Relaxed structures: Gd2MoO2

Superlattices of Gd2MoO2 and Y2MoO2 were built with (100) interfaces. Each has n planes of Gd and then n of Y, and n was varied. Each stands free: its atoms and lattice relaxed, so the two kinds of layer share one in-plane lattice. The two pure crystals are given unstrained, in the same structure.

Gd2MoO2 (I4/mmm), spin-polarized, relaxed in r2SCAN (VASP):
{"group": "I4/mmm", "cell": {"a": 3.947, "c": 12.638}, "sites": [["Gd", "4e", 0, 0, 0.3395], ["Mo", "2a", 0, 0, 0], ["O", "4d", 0, 0.5, 0.25]]}

Gd2MoO2 (I4/mmm), spin-polarized, relaxed in rMS-RPBEl (VASP):
{"group": "I4/mmm", "cell": {"a": 3.955, "c": 12.732}, "sites": [["Gd", "4e", 0, 0, 0.3393], ["Mo", "2a", 0, 0, 0], ["O", "4d", 0, 0.5, 0.25]]}

Y2MoO2 (I4/mmm), spin-polarized, relaxed in PBEsol (VASP):
{"group": "I4/mmm", "cell": {"a": 3.849, "c": 12.306}, "sites": [["Mo", "2a", 0, 0, 0], ["O", "4d", 0, 0.5, 0.25], ["Y", "4e", 0, 0, 0.339]]}

Y2MoO2 (I4/mmm), spin-polarized, relaxed in rMS-RPBEl (VASP):
{"group": "I4/mmm", "cell": {"a": 3.926, "c": 12.448}, "sites": [["Mo", "2a", 0, 0, 0], ["O", "4d", 0, 0.5, 0.25], ["Y", "4e", 0, 0, 0.338]]}
